Relaxed structures: WS2

The amount of V in a sheet of strained WS2 was varied, by putting it in place of one W atom in cells of 36, 21 and 12 atoms. In each cell the atoms relaxed at a fixed lattice.

A sheet of WS2, under +0.5% of biaxial strain in its plane, relaxed in PBEsol (Quantum ESPRESSO):
3
Lattice="3.1619 0 0 -1.5809 2.7383 0 0 0 16.1498" pbc="T T F"
S 0 1.826 6.514
W 1.581 0.913 8.075
S 0 1.826 9.636

V substituting for W in a sheet of WS2, under +0.5% of biaxial strain in its plane, 8.33% V, relaxed in PBEsol (Quantum ESPRESSO):
36
Lattice="9.4856 -5.4765 0 0 10.9531 0 0 0 16.1498" pbc="T T F"
S 6.326 -3.65 6.514
S 1.581 -0.869 6.545
S 4.738 -0.91 6.515
S 7.905 -0.915 6.514
S 0.038 1.804 6.545
S 3.124 1.804 6.545
S 6.321 1.826 6.514
S 1.581 4.559 6.515
S 4.742 4.561 6.514
S 7.909 4.566 6.515
S 0.002 7.304 6.514
S 3.16 7.304 6.514
W 7.908 -4.561 8.075
W 3.158 -1.824 8.075
W 6.322 -1.824 8.075
V 1.581 0.913 8.075
W 4.74 0.915 8.075
W 7.905 0.913 8.075
W -0.001 3.647 8.075
W 3.163 3.647 8.075
W 6.326 3.652 8.075
W 1.581 6.387 8.075
W 4.743 6.389 8.075
W 0.004 9.129 8.075
S 6.326 -3.65 9.636
S 1.581 -0.869 9.605
S 4.738 -0.91 9.635
S 7.905 -0.915 9.636
S 0.038 1.804 9.605
S 3.124 1.804 9.605
S 6.321 1.826 9.636
S 1.581 4.559 9.635
S 4.742 4.561 9.636
S 7.909 4.566 9.635
S 0.002 7.304 9.636
S 3.16 7.304 9.636

V substituting for W in a sheet of WS2, under +0.5% of biaxial strain in its plane, 14.3% V, spin-polarized, relaxed in PBEsol (Quantum ESPRESSO):
21
Lattice="-7.9047 2.7383 0 1.5809 -8.2148 0 0 0 16.1498" pbc="T T F"
S -1.584 -6.385 6.517
S 0 -3.651 6.514
S -4.744 -0.918 6.517
S -1.576 -0.912 6.517
S -6.289 -3.672 6.551
S -3.197 -3.67 6.551
S -6.323 1.866 6.551
W -0.005 -7.296 8.075
V -4.743 -4.564 8.075
W -1.581 -4.56 8.075
W -6.327 -1.827 8.075
W -3.154 -1.824 8.075
W 0.003 -1.828 8.075
W -4.745 0.906 8.075
S -1.584 -6.385 9.633
S -6.289 -3.672 9.599
S -3.197 -3.67 9.599
S 0 -3.651 9.636
S -4.744 -0.918 9.633
S -1.576 -0.912 9.633
S -6.323 1.866 9.599

V substituting for W in a sheet of WS2, under +0.5% of biaxial strain in its plane, 25% V, relaxed in PBEsol (Quantum ESPRESSO):
12
Lattice="6.3238 0 0 -3.1619 5.4765 0 0 0 16.1498" pbc="T T F"
S 1.581 4.564 6.518
S 0.032 1.807 6.553
S 3.13 1.807 6.553
S -1.581 4.601 6.553
V 1.581 0.913 8.075
W 4.743 0.914 8.075
W -0.001 3.65 8.075
W 3.163 3.65 8.075
S 0.032 1.807 9.597
S 3.13 1.807 9.597
S -1.581 4.601 9.597
S 1.581 4.564 9.632
